Relaxed structures: Nb3Ga2

One point defect at a time was put into Nb3Ga2: Ga vacancy; Nb vacancy (4-fold site); Nb vacancy (6-fold site). The perfect cell has 30 atoms. Its lattice was held, and the atoms relaxed.

A neutral Ga vacancy in Nb3Ga2 (P4/mbm), 30-atom cell, relaxed in r2SCAN (VASP):
{"group": "Amm2", "cell": {"a": 10.523, "b": 9.759, "c": 9.759}, "sites": [["Ga", "2a", 0, 0, 0.1133], ["Ga", "4c", 0.332, 0, 0.8753], ["Ga", "4c", 0.3343, 0, 0.1264], ["Ga", "4d", 0, 0.1258, 0.4992], ["Ga", "8f", 0.3303, 0.1249, 0.5002], ["Nb", "2b", 0.5, 0, 0.3266], ["Nb", "2b", 0.5, 0, 0.6757], ["Nb", "4c", 0.1619, 0, 0.6805], ["Nb", "4c", 0.1641, 0, 0.3224], ["Nb", "4d", 0, 0.2442, 0.752], ["Nb", "4e", 0.5, 0.1777, 0.0008], ["Nb", "8f", 0.1659, 0.1745, 0.9998], ["Nb", "8f", 0.3317, 0.2497, 0.7492]]}

A neutral Ga vacancy in Nb3Ga2 (P4/mbm), 30-atom cell, relaxed in PBEsol (GPAW):
{"group": "Amm2", "cell": {"a": 10.432, "b": 9.723, "c": 9.723}, "sites": [["Ga", "2a", 0, 0, 0.1132], ["Ga", "4c", 0.3339, 0, 0.8741], ["Ga", "4c", 0.3345, 0, 0.1274], ["Ga", "4d", 0, 0.127, 0.4996], ["Ga", "8f", 0.3289, 0.1259, 0.5006], ["Nb", "2b", 0.5, 0, 0.328], ["Nb", "2b", 0.5, 0, 0.6738], ["Nb", "4c", 0.1607, 0, 0.6828], ["Nb", "4c", 0.1636, 0, 0.322], ["Nb", "4d", 0, 0.2445, 0.7521], ["Nb", "4e", 0.5, 0.1783, 0.0015], ["Nb", "8f", 0.1657, 0.1728, 0.998], ["Nb", "8f", 0.3317, 0.2497, 0.7494]]}

A neutral Nb vacancy (4-fold site) in Nb3Ga2 (P4/mbm), 30-atom cell, relaxed in r2SCAN (VASP):
{"group": "P4/m", "cell": {"a": 6.901, "c": 10.523}, "sites": [["Ga", "4j", 0.1155, 0.3606, 0], ["Ga", "8l", 0.1239, 0.3725, 0.3326], ["Nb", "1c", 0.5, 0.5, 0], ["Nb", "2g", 0, 0, 0.3363], ["Nb", "2h", 0.5, 0.5, 0.3316], ["Nb", "4k", 0.176, 0.6749, 0.5], ["Nb", "8l", 0.1823, 0.6677, 0.1667]]}

A neutral Nb vacancy (4-fold site) in Nb3Ga2 (P4/mbm), 30-atom cell, relaxed in PBEsol (GPAW):
{"group": "P4/m", "cell": {"a": 6.875, "c": 10.432}, "sites": [["Ga", "4j", 0.115, 0.3568, 0], ["Ga", "8l", 0.1247, 0.371, 0.3327], ["Nb", "1c", 0.5, 0.5, 0], ["Nb", "2g", 0, 0, 0.3353], ["Nb", "2h", 0.5, 0.5, 0.3321], ["Nb", "4k", 0.1754, 0.6744, 0.5], ["Nb", "8l", 0.1831, 0.6652, 0.167]]}

A neutral Nb vacancy (6-fold site) in Nb3Ga2 (P4/mbm), 30-atom cell, relaxed in r2SCAN (VASP):
{"group": "Amm2", "cell": {"a": 10.523, "b": 9.759, "c": 9.759}, "sites": [["Ga", "2b", 0.5, 0, 0.1264], ["Ga", "2b", 0.5, 0, 0.8756], ["Ga", "4c", 0.1437, 0, 0.8553], ["Ga", "4c", 0.172, 0, 0.1186], ["Ga", "4e", 0.5, 0.1259, 0.5021], ["Ga", "8f", 0.1582, 0.1235, 0.509], ["Nb", "2a", 0, 0, 0.3135], ["Nb", "4c", 0.3308, 0, 0.3288], ["Nb", "4c", 0.3316, 0, 0.6774], ["Nb", "4d", 0, 0.1726, 0.0052], ["Nb", "4e", 0.5, 0.2498, 0.2502], ["Nb", "8f", 0.1667, 0.2446, 0.254], ["Nb", "8f", 0.3314, 0.1773, 0.9954]]}

A neutral Nb vacancy (6-fold site) in Nb3Ga2 (P4/mbm), 30-atom cell, relaxed in PBEsol (GPAW):
{"group": "Amm2", "cell": {"a": 10.432, "b": 9.723, "c": 9.723}, "sites": [["Ga", "2b", 0.5, 0, 0.1277], ["Ga", "2b", 0.5, 0, 0.8746], ["Ga", "4c", 0.1418, 0, 0.8517], ["Ga", "4c", 0.1734, 0, 0.1186], ["Ga", "4e", 0.5, 0.127, 0.5022], ["Ga", "8f", 0.1566, 0.1244, 0.5106], ["Nb", "2a", 0, 0, 0.3126], ["Nb", "4c", 0.3301, 0, 0.3301], ["Nb", "4c", 0.3319, 0, 0.6769], ["Nb", "4d", 0, 0.1706, 0.0061], ["Nb", "4e", 0.5, 0.2499, 0.2502], ["Nb", "8f", 0.1666, 0.2434, 0.2548], ["Nb", "8f", 0.3309, 0.1773, 0.994]]}
